Relaxed structures from a DFT study of P on Al's site in AlSb (F-43m); neutral

They can include metastable forms, forms that only their symmetry keeps from distorting, and reference structures, such as a clean host or a free molecule. Many lattices were held, and may come from another functional.

A supercell with the defect (31 Al, 1 P and 32 Sb atoms), relaxed in r2SCAN:
64
Lattice="0 12.3673 0 -12.3673 0 0 0 0 12.3673" pbc="T T T"
Al -6.187 0.011 0.008
Al -3.091 3.096 0.014
Al -0.001 6.201 0.007
Sb -7.735 4.625 1.537
Sb -1.548 4.652 1.549
Sb -4.639 7.718 1.532
Sb -7.724 10.81 1.54
Sb -10.799 1.565 1.567
Sb -4.643 1.558 1.557
Sb -10.82 7.741 1.554
Sb -1.575 10.807 1.58
Al -3.1 0.015 3.103
Al -6.191 3.099 3.103
Al -0.016 3.09 3.087
Al -9.278 6.172 3.083
Al -3.099 6.189 3.096
Al -12.362 9.283 3.102
Al -6.18 9.26 3.084
Al -9.275 12.346 3.086
Sb -7.73 1.529 4.63
Sb -1.554 1.556 4.648
Sb -10.823 4.624 4.627
Sb -4.642 4.645 4.65
Sb -7.731 7.717 4.63
Sb -1.545 7.728 4.637
Sb -4.635 10.805 4.629
Sb -10.823 10.827 4.65
Al -0.005 0.008 6.188
Al -9.275 3.08 6.171
Al -3.096 3.099 6.197
Al -6.186 6.189 6.195
Al -0.002 6.171 6.175
Al -9.276 9.264 6.178
Al -3.09 9.27 6.185
Al -6.182 12.35 6.175
Sb -10.82 1.548 7.731
Sb -4.636 1.529 7.723
Sb -7.731 4.623 7.723
Sb -1.543 4.638 7.742
Sb -10.824 7.718 7.719
Sb -4.635 7.733 7.743
Sb -7.728 10.807 7.723
Sb -1.546 10.82 7.728
Al -12.354 3.098 9.281
Al -6.178 3.08 9.265
Al -9.274 6.178 9.264
Al -3.088 6.184 9.285
Al -6.185 9.277 9.285
Al -0.001 9.27 9.265
Al -9.269 12.365 9.261
Al -3.092 12.357 9.278
Sb -7.729 1.54 10.81
Sb -1.569 1.573 10.8
Sb -4.634 4.622 10.814
Sb -10.824 4.654 10.827
Sb -7.729 7.715 10.815
Sb -1.546 7.743 10.825
Sb -10.788 10.791 10.789
Sb -4.645 10.832 10.831
Al -9.278 3.087 12.348
Al -6.184 6.166 12.358
Al -9.268 9.265 12.366
Al -3.097 9.283 12.366
P -12.366 12.363 12.364

A supercell with the defect (107 Al, 1 P and 108 Sb atoms), relaxed in r2SCAN:
216
Lattice="0 18.5509 0 -18.5509 0 0 0 0 18.5509" pbc="T T T"
Al -12.367 0 0
Al -6.189 0.006 0.006
P -0.001 0.002 0.001
Al -9.276 3.093 0
Al -3.101 3.101 0.017
Al -12.366 6.185 0
Al -6.186 6.186 -0.001
Al -0.006 6.19 0.006
Al -15.459 9.276 0
Al -9.275 9.275 -0.001
Al -3.092 9.277 0
Al -6.184 12.367 0
Al 0 12.368 0
Al -15.454 15.454 0.005
Al -9.276 15.459 0
Sb -10.822 1.546 1.546
Sb -13.914 4.636 1.544
Sb -7.732 4.64 1.546
Sb -17.005 7.731 1.547
Sb -10.822 7.731 1.546
Sb -4.64 7.732 1.546
Sb -13.913 10.821 1.546
Sb -7.731 10.821 1.546
Sb -1.546 10.822 1.546
Sb -17.005 13.914 1.547
Sb -10.822 13.913 1.546
Sb -4.637 13.914 1.544
Sb -13.914 17.005 1.547
Sb -7.731 17.005 1.547
Sb -16.99 1.579 1.579
Sb -4.65 1.556 1.556
Sb -1.556 4.649 1.556
Sb -1.579 16.989 1.579
Al -9.276 0 3.092
Al -3.101 0.018 3.101
Al -12.369 3.091 3.091
Al -6.192 3.101 3.101
Al -0.018 3.101 3.101
Al -15.46 6.182 3.091
Al -9.277 6.185 3.092
Al -3.101 6.192 3.101
Al -12.368 9.276 3.091
Al -6.185 9.278 3.092
Al 0 9.277 3.092
Al -15.459 12.367 3.092
Al -9.275 12.368 3.091
Al -3.091 12.369 3.091
Al -18.543 15.462 3.095
Al -12.367 15.459 3.092
Al -6.182 15.46 3.091
Al -15.462 18.543 3.095
Sb -13.914 1.544 4.637
Sb -7.732 1.546 4.64
Sb -1.556 1.556 4.65
Sb -17.006 4.639 4.639
Sb -10.822 4.637 4.637
Sb -4.648 4.647 4.648
Sb -13.913 7.728 4.637
Sb -7.732 7.732 4.638
Sb -1.546 7.732 4.64
Sb -17.005 10.821 4.638
Sb -10.822 10.822 4.637
Sb -4.637 10.822 4.637
Sb -13.914 13.914 4.638
Sb -7.729 13.913 4.637
Sb -1.544 13.914 4.637
Sb -17.01 17.01 4.647
Sb -10.822 17.004 4.638
Sb -4.639 17.006 4.639
Al -12.366 0 6.184
Al -6.186 -0.001 6.186
Al -0.006 0.006 6.189
Al -15.46 3.091 6.182
Al -9.277 3.092 6.185
Al -3.101 3.101 6.192
Al -12.368 6.183 6.183
Al -6.191 6.191 6.191
Al 0.001 6.186 6.186
Al -15.458 9.275 6.183
Al -9.277 9.277 6.184
Al -3.092 9.278 6.185
Al -12.368 12.368 6.183
Al -6.183 12.368 6.183
Al 0 12.367 6.184
Al -15.46 15.46 6.186
Al -9.275 15.459 6.183
Al -3.091 15.46 6.182
Sb -17.005 1.547 7.731
Sb -10.822 1.545 7.731
Sb -4.64 1.546 7.732
Sb -13.913 4.637 7.729
Sb -7.732 4.637 7.732
Sb -1.546 4.64 7.732
Sb -17.004 7.73 7.73
Sb -10.822 7.729 7.729
Sb -4.638 7.732 7.732
Sb -13.913 10.821 7.729
Sb -7.729 10.821 7.729
Sb -1.546 10.821 7.731
Sb -17.005 13.913 7.73
Sb -10.821 13.913 7.729
Sb -4.637 13.913 7.729
Sb -13.913 17.005 7.73
Sb -7.73 17.004 7.73
Sb -1.547 17.005 7.731
Al -15.459 0 9.276
Al -9.275 -0.001 9.275
Al -3.092 0 9.276
Al -12.368 3.092 9.275
Al -6.185 3.092 9.277
Al 0 3.093 9.276
Al -15.458 6.183 9.275
Al -9.277 6.184 9.277
Al -3.092 6.185 9.277
Al -12.367 9.275 9.275
Al -6.184 9.277 9.277
Al 0.001 9.275 9.275
Al -15.458 12.367 9.275
Al -9.275 12.367 9.275
Al -3.091 12.368 9.275
Al -12.366 15.459 9.275
Al -6.183 15.459 9.275
Al 0 15.459 9.276
Sb -13.913 1.545 10.822
Sb -7.731 1.545 10.822
Sb -1.546 1.546 10.822
Sb -17.005 4.638 10.822
Sb -10.822 4.637 10.822
Sb -4.637 4.637 10.822
Sb -13.913 7.729 10.821
Sb -7.729 7.729 10.822
Sb -1.546 7.731 10.822
Sb -17.004 10.819 10.82
Sb -10.821 10.821 10.821
Sb -4.637 10.822 10.822
Sb -13.913 13.913 10.821
Sb -7.729 13.913 10.821
Sb -1.546 13.913 10.822
Sb -17.005 17.005 10.822
Sb -10.82 17.004 10.82
Sb -4.638 17.004 10.822
Al -12.364 -0.002 12.364
Al -6.184 0 12.366
Al 0 0 12.367
Al -15.459 3.092 12.367
Al -9.275 3.092 12.368
Al -3.091 3.091 12.369
Al -12.368 6.183 12.367
Al -6.183 6.183 12.368
Al 0 6.185 12.366
Al -15.458 9.275 12.366
Al -9.275 9.275 12.367
Al -3.091 9.276 12.368
Al -12.367 12.367 12.367
Al -6.183 12.368 12.367
Al 0.002 12.365 12.364
Al -15.459 15.459 12.368
Al -9.275 15.459 12.366
Al -3.092 15.459 12.367
Sb -17.005 1.546 13.914
Sb -10.822 1.545 13.913
Sb -4.637 1.544 13.914
Sb -13.914 4.638 13.914
Sb -7.729 4.637 13.913
Sb -1.544 4.636 13.914
Sb -17.005 7.73 13.913
Sb -10.821 7.729 13.913
Sb -4.637 7.728 13.913
Sb -13.913 10.821 13.913
Sb -7.729 10.821 13.913
Sb -1.546 10.821 13.913
Sb -17.005 13.911 13.911
Sb -10.821 13.913 13.913
Sb -4.638 13.914 13.914
Sb -13.911 17.005 13.911
Sb -7.73 17.005 13.913
Sb -1.546 17.005 13.914
Al -15.454 0.005 15.454
Al -9.276 0 15.459
Al -18.543 3.095 15.462
Al -12.367 3.092 15.459
Al -6.182 3.091 15.459
Al -15.46 6.186 15.46
Al -9.275 6.183 15.458
Al -3.091 6.182 15.459
Al -12.366 9.275 15.458
Al -6.183 9.275 15.458
Al 0 9.276 15.459
Al -15.459 12.368 15.459
Al -9.275 12.367 15.458
Al -3.092 12.367 15.459
Al -12.368 15.459 15.459
Al -6.186 15.46 15.46
Al -0.005 15.454 15.454
Al -3.095 18.543 15.462
Sb -13.914 1.546 17.005
Sb -7.731 1.547 17.005
Sb -1.579 1.579 16.99
Sb -17.01 4.647 17.01
Sb -10.822 4.638 17.005
Sb -4.639 4.639 17.007
Sb -13.913 7.73 17.005
Sb -7.73 7.73 17.004
Sb -1.547 7.731 17.005
Sb -17.005 10.822 17.005
Sb -10.82 10.819 17.004
Sb -4.638 10.821 17.005
Sb -13.911 13.911 17.005
Sb -7.73 13.913 17.005
Sb -1.546 13.914 17.005
Sb -16.972 16.972 16.972
Sb -10.822 17.005 17.005
Sb -4.647 17.01 17.01
Al -15.462 3.095 18.543
Al -12.364 12.365 18.549
Al -3.095 15.462 18.543

A supercell with the defect (31 Al, 1 P and 32 Sb atoms), relaxed in HSE06 with r2SCAN's correction to the forces for the k-mesh:
64
Lattice="0 12.3073 0 -12.3073 0 0 0 0 12.3073" pbc="T T T"
Al -6.162 0.006 0.006
Al -3.082 3.082 0.018
Al -6.153 6.154 0.005
Al -0.006 6.163 0.006
Al -9.224 9.224 0.002
Sb -4.627 1.546 1.546
Sb -7.701 4.614 1.537
Sb -1.546 4.626 1.546
Sb -10.768 7.697 1.54
Sb -4.614 7.7 1.537
Sb -7.698 10.768 1.54
Sb -10.759 1.562 1.562
Sb -1.562 10.759 1.562
Al -3.082 0.018 3.082
Al -6.164 3.084 3.084
Al -0.018 3.082 3.082
Al -9.235 6.152 3.077
Al -3.084 6.165 3.084
Al -12.298 9.237 3.079
Al -6.151 9.236 3.077
Al -9.237 12.299 3.079
Sb -7.701 1.537 4.614
Sb -1.546 1.546 4.627
Sb -10.776 4.614 4.615
Sb -4.622 4.622 4.622
Sb -7.695 7.695 4.61
Sb -1.537 7.7 4.614
Sb -10.775 10.774 4.627
Sb -4.615 10.776 4.615
Al -6.153 0.005 6.153
Al -0.006 0.006 6.162
Al -9.235 3.077 6.151
Al -3.084 3.084 6.164
Al -6.16 6.16 6.16
Al -0.005 6.154 6.153
Al -9.23 9.23 6.154
Al -3.077 9.236 6.151
Sb -10.768 1.54 7.698
Sb -4.614 1.537 7.701
Sb -7.695 4.61 7.695
Sb -1.537 4.614 7.701
Sb -10.767 7.687 7.688
Sb -4.61 7.695 7.695
Sb -7.688 10.766 7.688
Sb -1.54 10.768 7.698
Al -9.224 0.002 9.224
Al -12.298 3.08 9.237
Al -6.151 3.077 9.235
Al -9.23 6.154 9.23
Al -3.077 6.152 9.235
Al -6.154 9.23 9.23
Al -0.002 9.224 9.224
Al -3.079 12.299 9.237
Sb -10.741 10.74 10.741
Sb -7.698 1.54 10.768
Sb -1.562 1.562 10.759
Sb -10.775 4.627 10.775
Sb -4.615 4.614 10.776
Sb -7.688 7.687 10.767
Sb -1.54 7.697 10.768
Sb -4.627 10.774 10.775
Al -9.237 3.08 12.298
Al -3.079 9.237 12.298
P -12.306 12.306 12.306

A supercell with the defect (31 Al, 1 P and 32 Sb atoms), relaxed in PBEsol with r2SCAN's correction to the forces for the k-mesh:
64
Lattice="0 12.3379 0 -12.3379 0 0 0 0 12.3379" pbc="T T T"
Al -6.184 0.012 0.012
Al -3.09 3.09 0.023
Al -0.012 6.185 0.012
Sb -7.718 4.623 1.534
Sb -10.794 7.721 1.545
Sb -4.623 7.718 1.534
Sb -7.721 10.793 1.545
Sb -10.793 1.565 1.565
Sb -4.644 1.555 1.555
Sb -1.555 4.643 1.555
Sb -1.565 10.793 1.565
Al -3.09 0.023 3.09
Al -6.184 3.097 3.096
Al -0.023 3.09 3.09
Al -9.255 6.166 3.079
Al -3.097 6.184 3.096
Al -12.327 9.266 3.087
Al -6.165 9.255 3.079
Al -9.266 12.328 3.087
Sb -7.718 1.534 4.623
Sb -1.555 1.555 4.644
Sb -10.794 4.618 4.618
Sb -4.64 4.64 4.64
Sb -7.714 7.714 4.617
Sb -1.534 7.718 4.623
Sb -10.807 10.807 4.646
Sb -4.618 10.794 4.618
Al -0.012 0.012 6.184
Al -9.255 3.079 6.165
Al -3.097 3.097 6.183
Al -12.334 6.163 6.162
Al -6.181 6.181 6.181
Al -9.253 9.254 6.166
Al -3.079 9.255 6.165
Al -6.163 12.334 6.162
Sb -10.794 1.545 7.721
Sb -4.623 1.534 7.719
Sb -7.714 4.617 7.714
Sb -1.534 4.623 7.719
Sb -10.79 7.704 7.705
Sb -4.617 7.714 7.714
Sb -7.705 10.79 7.705
Sb -1.545 10.793 7.721
Al -12.335 9.246 9.246
Al -9.246 12.335 9.246
Al -12.327 3.087 9.266
Al -6.165 3.079 9.255
Al -9.253 6.166 9.253
Al -3.079 6.166 9.255
Al -6.166 9.254 9.253
Al -3.087 12.328 9.266
Sb -7.721 1.545 10.794
Sb -1.565 1.565 10.793
Sb -10.807 4.646 10.807
Sb -4.618 4.618 10.794
Sb -7.705 7.704 10.79
Sb -1.545 7.721 10.794
Sb -10.773 10.773 10.773
Sb -4.646 10.807 10.807
Al -9.266 3.087 12.327
Al -6.163 6.163 12.334
Al -9.246 9.246 12.335
Al -3.087 9.266 12.327
P -12.336 12.337 12.336
